Computed properties of Ta2ZrN3 (P63/mmc)

This crystal was built from Ta2NbN3 (P63/mmc; itself made from TaN by substitution) by replacing Nb by Zr.

How was it computed?
The geometry is from r2SCAN (500 eV cutoff) under symmetry constraints. Values from PBEsol follow a separate relaxation.

Computing times, on virtual CPUs of a shared Intel Xeon server
Method | k-points | One run
r2SCAN | 12×12×2 | 70 s on 1 CPU
PBEsol | 12×12×2 | 44 s on 1 CPU
r2SCAN+SOC | 12×12×2 | 3.5 min on 1 CPU
HSE06 | 11×11×2 | 84 s on 6 CPUs
One run is the wall time to compute the 12-atom cell from scratch, at fixed geometry with those k-points, plus any analysis of its bands, orbitals and charges, which differs between methods.

The resistivity is only the part that phonons cause in a perfect, ordered crystal, by the Boltzmann equation with harmonic phonons and no thermal expansion. In tests, half of 74 compounds measured 1.1 to 2 times r2SCAN's value, or 1.2 to 2.1 times PBEsol's, in part from their defects. A quarter measured more, carbides often several times as much, and a few about a third less than was computed. Spin-orbit coupling is left out, and can matter with Ta: in tests with Ta, W, Re, Ir and Pt, leaving it out put the resistivity 4 to 36% low. The mean over directions is the inverse of the mean conductivity, and is near a polycrystal's value.

Where are the atoms?
data_Ta2ZrN3
_symmetry_space_group_name_H-M 'P63/mmc'
_symmetry_Int_Tables_number 194
_cell_length_a 2.973
_cell_length_b 2.973
_cell_length_c 17.669
_cell_angle_alpha 90
_cell_angle_beta 90
_cell_angle_gamma 120
loop_
_atom_site_label
_atom_site_fract_x
_atom_site_fract_y
_atom_site_fract_z
N1 0.6667 0.3333 0.25
N2 0.3333 0.6667 0.0899
Zr1 0 0 0
Ta1 0 0 0.1675

What does the calculation predict?
Property | Method and value
Formation energy (eV/atom) | r2SCAN gives −1.181, PBEsol gives −1.229
Volume per atom (Å³) | r2SCAN gives 11.27, PBEsol gives 11.08
Resistivity from phonons at 300 K (mean over directions), in μΩ cm | PBEsol gives 22.2
Bulk modulus (GPa) | PBEsol gives 310

It has no band gap in r2SCAN, and the states at the Fermi level are mainly Ta d and Zr d. It has none in HSE06 either.

What is known of its stability?
At 0 K, r2SCAN finds an imaginary vibration in a supercell of 600 atoms, which may only come from too few k-points, though PBEsol finds no imaginary vibration in a supercell of 600 atoms.